Computed properties of InGaAlP3 (I4mm)

InGaAlP3 was modelled from InGaAlAs3 (I4mm; itself made from InAs by substitution) by replacing As by P.

Method
The geometry is from r2SCAN (VASP, 520 eV cutoff) under symmetry constraints. Values from PBEsol (VASP) and the machine-learned potential PET-MAD-S 1.6 follow a separate relaxation.

Computing times, on virtual CPUs of a shared Intel Xeon server
Method | k-points | One run
r2SCAN (VASP) | 10×10×10 | 4.3 min on 1 CPU
PBEsol (VASP) | 10×10×10 | 2.1 min on 1 CPU
SCAN (VASP) | 10×10×10 | 7.8 min on 1 CPU
r2SCAN-L (VASP) | 10×10×10 | 1.7 min on 2 CPUs
HSE06 (VASP) | 6×6×6 | 15 min on 16 CPUs
PET-MAD-S 1.6 | n/a | under 1 s on 1 CPU
One run is the wall time to compute the 6-atom cell from scratch, at fixed geometry with those k-points, plus any analysis of its bands, orbitals and charges, which differs between methods.

A machine-learned potential finds that this structure, once disturbed, distorts and gains at least 284 meV per atom. The formation energy's elemental references include orthorhombic P. The density of states is a broadened average over interpolated bands, and can be 20% or more from the value at the Fermi level itself.

Structure
The crystal is tetragonal, I4mm (No. 107), with a = 3.525 Å, c = 18.626 Å. Its sites are Al 2a (0, 0, 0.4878); Ga 2a (0, 0, 0.1442); P 2a (0, 0, 0.0171), 2a (0, 0, 0.6768), 2a (0, 0, 0.3603); In 2a (0, 0, 0.8138).

Stability
At 0 K, PET-MAD-S 1.6 finds it unstable, with imaginary vibration in a supercell of 24 atoms (down to 162i cm⁻¹).

Properties
Formation energy (eV/atom): r2SCAN gives −0.175, PBEsol gives −0.129, PET-MAD-S 1.6 gives −0.197
Volume per atom (Å³): r2SCAN gives 19.29, PBEsol gives 18.92, PET-MAD-S 1.6 gives 19.38
Bulk modulus (GPa): PET-MAD-S 1.6 gives 81
Density of states at E_F (states/eV per atom): r2SCAN gives 0.26, PBEsol gives 0.30

It has no band gap in r2SCAN, and the states at the Fermi level are mainly P p. The tight-binding model GFN1-xTB has no result, as it relaxes the crystal to another structure.